Relaxed structures: ZrHf2SSe5

A uniaxial stress strained ZrHf2SSe5 along [11-20]. Positive strain is tensile. The atoms and the rest of the lattice relaxed, so that the only stress is the imposed one.

ZrHf2SSe5 (P3m1), -0.5% uniaxial strain along [11-20], relaxed in r2SCAN+rVV10:
{"group": "Cm", "cell": {"a": 6.495, "b": 3.727, "c": 18.45, "beta": 90.1}, "sites": [["Hf", "2a", 0, 0, 0.6659], ["Hf", "2a", 0.4999, 0.5, 0.0028], ["S", "2a", 0.1668, 0.5, 0.2521], ["Se", "2a", 0.1666, 0.5, 0.918], ["Se", "2a", 0.1667, 0.5, 0.5811], ["Se", "2a", 0.3332, 0, 0.0876], ["Se", "2a", 0.3333, 0, 0.7507], ["Se", "2a", 0.3334, 0, 0.4147], ["Zr", "2a", 0.4999, 0.5, 0.3272]]}

ZrHf2SSe5 (P3m1), -0.5% uniaxial strain along [11-20], relaxed in rVV10:
{"group": "Cm", "cell": {"a": 6.563, "b": 3.766, "c": 18.42, "beta": 90.1}, "sites": [["Hf", "2a", 0.0001, 0, 0.0031], ["Hf", "2a", 0.5, 0.5, 0.6657], ["S", "2a", 0.1667, 0.5, 0.251], ["Se", "2a", 0.1667, 0.5, 0.5792], ["Se", "2a", 0.1668, 0.5, 0.9165], ["Se", "2a", 0.3333, 0, 0.7523], ["Se", "2a", 0.3333, 0, 0.416], ["Se", "2a", 0.3334, 0, 0.0896], ["Zr", "2a", 0.4997, 0.5, 0.3266]]}

ZrHf2SSe5 (P3m1), -1% uniaxial strain along [11-20], relaxed in r2SCAN+rVV10:
{"group": "Cm", "cell": {"a": 6.501, "b": 3.708, "c": 18.468, "beta": 90.2}, "sites": [["Hf", "2a", 0, 0, 0.6659], ["Hf", "2a", 0.0001, 0, 0.0028], ["S", "2a", 0.1668, 0.5, 0.252], ["Se", "2a", 0.1668, 0.5, 0.581], ["Se", "2a", 0.1668, 0.5, 0.9179], ["Se", "2a", 0.3333, 0, 0.7508], ["Se", "2a", 0.3333, 0, 0.0877], ["Se", "2a", 0.3333, 0, 0.4148], ["Zr", "2a", 0.4997, 0.5, 0.3272]]}

ZrHf2SSe5 (P3m1), -1% uniaxial strain along [11-20], relaxed in rVV10:
{"group": "Cm", "cell": {"a": 6.569, "b": 3.747, "c": 18.439, "beta": 90.2}, "sites": [["Hf", "2a", 0, 0, 0.6657], ["Hf", "2a", 0.0001, 0, 0.0031], ["S", "2a", 0.1668, 0.5, 0.2509], ["Se", "2a", 0.1668, 0.5, 0.5791], ["Se", "2a", 0.1668, 0.5, 0.9164], ["Se", "2a", 0.3333, 0, 0.7524], ["Se", "2a", 0.3333, 0, 0.0897], ["Se", "2a", 0.3334, 0, 0.4161], ["Zr", "2a", 0.4996, 0.5, 0.3266]]}

ZrHf2SSe5 (P3m1), -1.5% uniaxial strain along [11-20], relaxed in r2SCAN+rVV10:
{"group": "Cm", "cell": {"a": 6.507, "b": 3.69, "c": 18.484, "beta": 90.29}, "sites": [["Hf", "2a", 0, 0, 0.6659], ["Hf", "2a", 0.4999, 0.5, 0.0028], ["S", "2a", 0.167, 0.5, 0.2518], ["Se", "2a", 0.1668, 0.5, 0.9178], ["Se", "2a", 0.1669, 0.5, 0.5809], ["Se", "2a", 0.3331, 0, 0.0878], ["Se", "2a", 0.3332, 0, 0.7509], ["Se", "2a", 0.3334, 0, 0.4149], ["Zr", "2a", 0.4997, 0.5, 0.3272]]}

ZrHf2SSe5 (P3m1), -1.5% uniaxial strain along [11-20], relaxed in rVV10:
{"group": "Cm", "cell": {"a": 6.575, "b": 3.728, "c": 18.458, "beta": 90.29}, "sites": [["Hf", "2a", 0, 0, 0.6658], ["Hf", "2a", 0.0001, 0, 0.0031], ["S", "2a", 0.167, 0.5, 0.2507], ["Se", "2a", 0.1669, 0.5, 0.579], ["Se", "2a", 0.1669, 0.5, 0.9163], ["Se", "2a", 0.3332, 0, 0.7525], ["Se", "2a", 0.3332, 0, 0.0898], ["Se", "2a", 0.3335, 0, 0.4162], ["Zr", "2a", 0.4994, 0.5, 0.3266]]}

ZrHf2SSe5 (P3m1), -1.5% uniaxial strain along [11-20], other dimensions held, relaxed in r2SCAN+rVV10:
{"group": "Cm", "cell": {"a": 6.488, "b": 3.69, "c": 18.434, "beta": 90.0}, "sites": [["Hf", "2a", 0.4999, 0.5, 0.0028], ["Hf", "2a", 0.5, 0.5, 0.6659], ["S", "2a", 0.168, 0.5, 0.2515], ["Se", "2a", 0.1677, 0.5, 0.9175], ["Se", "2a", 0.1677, 0.5, 0.5806], ["Se", "2a", 0.3322, 0, 0.0881], ["Se", "2a", 0.3322, 0, 0.7512], ["Se", "2a", 0.3325, 0, 0.4153], ["Zr", "2a", 0.4998, 0.5, 0.3272]]}

ZrHf2SSe5 (P3m1), -1.5% uniaxial strain along [11-20], other dimensions held, relaxed in rVV10:
{"group": "Cm", "cell": {"a": 6.556, "b": 3.728, "c": 18.403, "beta": 90.0}, "sites": [["Hf", "2a", 0, 0, 0.6657], ["Hf", "2a", 0.4998, 0.5, 0.0031], ["S", "2a", 0.1681, 0.5, 0.2505], ["Se", "2a", 0.1675, 0.5, 0.916], ["Se", "2a", 0.1678, 0.5, 0.5786], ["Se", "2a", 0.332, 0, 0.0901], ["Se", "2a", 0.3322, 0, 0.7528], ["Se", "2a", 0.3328, 0, 0.4166], ["Zr", "2a", 0.4998, 0.5, 0.3267]]}
